Magnetic moments of V3Co2Si (Fd-3m)

The starting structure is that of Nb3Co2Si (Fd-3m), with Nb replaced by V.

Method
VASP relaxed the atoms and the lattice in PBE, with PBE PAW potentials (Si, V_pv, Co), a 520 eV cutoff, Gaussian smearing of 0.1 eV and 4×4×4 k-points along the computed cell's own vectors. The spins are collinear and spin–orbit coupling is left out, so no moment has an orbital part. An atom's moment is the part within a sphere round it, so the atoms' moments needn't add up to the cell's.

Computing times, on virtual CPUs of a shared Intel Xeon server
Method | k-points | Work | Runs | Total CPU time
PBE (VASP) | 4×4×4 | 1 cell of 24 atoms, relaxed | 2 | 53 min
A total includes any relaxation, mostly from another method's geometry, and further runs for band edges, spin states, other properties or references, whose cells and meshes can differ.

A machine-learned potential finds that the relaxed structure, once disturbed, distorts and gains about 6 meV per atom or more. The PBE formation energy is against the pure elements, each relaxed by the same method, and has no fitted corrections. In a test on known compounds, such values lay typically 0.05 eV per atom from measured enthalpies, and over 0.18 in one case of ten. It doesn't show whether the crystal is stable against other compounds.

Structure
The crystal is cubic (Fd-3m). Its 24-atom cell in extended XYZ format, in Å:
24
Lattice="0 5.2844 5.2844 5.2844 0 5.2844 5.2844 5.2844 0" pbc="T T T"
Si 3.963 6.605 3.963
Si 3.963 3.963 6.605
Si 6.605 3.963 3.963
Si 6.605 6.605 6.605
V 2.642 2.642 4.715
V 8.496 5.284 5.284
V 2.072 5.284 5.284
V 5.284 5.284 2.072
V 5.284 2.072 5.284
V 5.284 8.496 5.284
V 2.642 0.57 2.642
V 4.715 2.642 2.642
V 0.57 2.642 2.642
V 2.642 4.715 2.642
V 5.284 5.284 8.496
V 2.642 2.642 0.57
Co 6.22 4.349 6.22
Co 6.991 6.991 8.862
Co 8.862 6.991 6.991
Co 8.862 8.862 8.862
Co 4.349 6.22 6.22
Co 4.349 4.349 4.349
Co 6.22 6.22 4.349
Co 6.991 8.862 6.991

Spin moments in μB, in the same order of atoms:
PBE: 0.00 0.00 0.00 0.00 0.00 0.00 0.00 0.00 0.00 0.00 0.00 0.00 0.00 0.00 0.00 0.00 0.00 0.00 0.00 0.00 0.00 0.00 0.00 0.00

Results
Property | Method and value
Net spin moment of the 24-atom cell | PBE gives 0.00 μB
Formation energy | PBE gives −0.332 eV/atom
Volume | PBE gives 12.30 Å³ per atom

In PBE the state given has no atom with a moment of 0.1 μB or more, and no gap or one of under 0.1 eV. Its spins started with sizes of 2.5 μB on V and 2.5 μB on Co. The crystal was relaxed from a start with parallel spins. No antiparallel start was tried, and one might keep its moments. The relaxation kept the symmetry of the atoms and their starting spins. Any distortions of under 0.02 Å were then averaged out.